Crystal record: HfZrTi2Si8 (C222)

The starting structure is that of TiSi2 (Fddd), with 1/4 of the Ti replaced by Hf and 1/4 of the Ti replaced by Zr in one ordered arrangement.

We optimised the atoms and lattice with plane-wave PBEsol in GPAW, keeping the symmetry. For comparison we relaxed it with the machine-learned potential PET-OMat-S and PBE (VASP).

Computing times, on virtual CPUs of a shared server
Method | k-points | One run
PBEsol (GPAW) | 8×8×4 | 2.8 min on 4 CPUs
PBE (VASP) | 8×8×4 | not given
LAK (VASP) | 8×8×4 | not given
PET-OMat-S | n/a | under 1 s on 1 CPU
One run is the wall time to compute the 12-atom cell from scratch, at fixed geometry with those k-points, plus any analysis of its bands, orbitals and charges, which differs between methods.

The density of states is a broadened average over interpolated bands, and can be 20% or more from the value at the Fermi level itself. The k-mesh alone can make changes of about 3% in the density of states, so its trend here is hardly resolved.

Property | Method and value
Formation energy (eV/atom) | PBEsol gives −0.622, PET-OMat-S gives −0.497, PBE gives −0.517
Volume per atom (Å³) | PBEsol gives 15.00, PET-OMat-S gives 15.40, PBE gives 15.37
Bulk modulus (GPa) | PET-OMat-S gives 129
Density of states within 0.4 eV of E_F (states/eV per atom) | PBEsol gives 0.34, PBE gives 0.35

It has no band gap in PBEsol, and the states at the Fermi level are mainly Ti d and Si p.

At 0 K, PET-OMat-S finds no imaginary vibration in a supercell of 48 atoms.

The crystal is orthorhombic (C222). Its primitive cell in POSCAR format:
HfZrTi2Si8
1.0
2.4562 0 4.3606
2.4562 0 -4.3606
0 8.4042 0
Si Ti Zr Hf
8 2 1 1
Direct
0 0.5 0.5918
0 0.5 0.9084
0.5 0.5 0.8381
0.5 0.5 0.1619
0.5 0 0.0916
0.5 0 0.4082
0 0 0.339
0 0 0.661
0 0.5 0.2509
0.5 0 0.7491
0 0 0
0.5 0.5 0.5